Relaxed structures: TaMoSe3Te

One point defect at a time was put into TaMoSe3Te: Se vacancy (site 2 of 3); Se interstitial; O interstitial. The perfect cell has 24 atoms. Its lattice was held, and the atoms relaxed.

A neutral Se vacancy (site 2 of 3) in TaMoSe3Te (P3m1), 24-atom cell, relaxed in rVV10:
{"group": "P3m1", "cell": {"a": 6.977, "c": 13.295}, "sites": [["Mo", "1c", "2/3", "1/3", 0.2608], ["Mo", "3d", 0.1634, 0.3269, 0.262], ["Se", "1c", "2/3", "1/3", 0.6171], ["Se", "1c", "2/3", "1/3", 0.8728], ["Se", "3d", 0.1667, 0.3334, 0.8723], ["Se", "3d", 0.1668, 0.3337, 0.6176], ["Se", "3d", 0.5007, 0.0014, 0.3823], ["Ta", "1a", 0, 0, 0.7447], ["Ta", "3d", 0.5004, 0.0009, 0.745], ["Te", "1a", 0, 0, 0.1207], ["Te", "3d", 0.0054, 0.5027, 0.121]]}

A neutral Se interstitial in TaMoSe3Te (P3m1), 24-atom cell, relaxed in rVV10 (doubtful: the cells may differ in a second way, such as a distortion that only some of them made, so their differences needn't come from the stated change):
25
Lattice="3.4884 -6.0422 0 -6.9769 0 0 0 0 -13.2948" pbc="T T T"
Se -3.25 -5.905 -13.15
Se 0.953 -5.504 -11.393
Se -4.293 -2.478 -11.396
Se -0.802 -2.465 -11.393
Se -2.504 -5.474 -10.984
Ta -2.545 -1.469 -9.698
Ta -4.422 -4.402 -9.596
Ta -0.615 -4.383 -9.602
Ta -6.024 -1.628 -9.596
Se -2.523 -5.485 -8.06
Se 0.958 -5.546 -7.94
Se -4.245 -2.451 -7.94
Se -0.836 -2.44 -7.94
Se -2.647 -3.599 -5.37
Se -4.44 -0.492 -5.37
Se -0.9 -0.519 -5.351
Se 0.821 -3.554 -5.341
Mo -2.725 -1.573 -3.865
Mo 2.566 -4.515 -3.763
Mo 0.862 -1.562 -3.763
Mo -0.91 -4.553 -3.719
Te -1.016 -0.586 -2.085
Te -2.672 -3.517 -1.872
Te -4.382 -0.555 -1.872
Te 0.839 -3.544 -1.814

A neutral O interstitial in TaMoSe3Te (P3m1), 24-atom cell, relaxed in rVV10:
{"group": "P3m1", "cell": {"a": 6.977, "c": 13.295}, "sites": [["Mo", "1b", "1/3", "2/3", 0.2612], ["Mo", "3d", 0.3334, 0.1667, 0.2611], ["O", "1a", 0, 0, 0.7461], ["Se", "1b", "1/3", "2/3", 0.6179], ["Se", "1b", "1/3", "2/3", 0.8729], ["Se", "1c", "2/3", "1/3", 0.3825], ["Se", "3d", 0.1665, 0.3329, 0.3827], ["Se", "3d", 0.3496, 0.1748, 0.6129], ["Se", "3d", 0.3496, 0.1748, 0.8784], ["Ta", "1c", "2/3", "1/3", 0.7457], ["Ta", "3d", 0.1662, 0.3324, 0.7454], ["Te", "1c", "2/3", "1/3", 0.1193], ["Te", "3d", 0.1665, 0.3331, 0.1194]]}
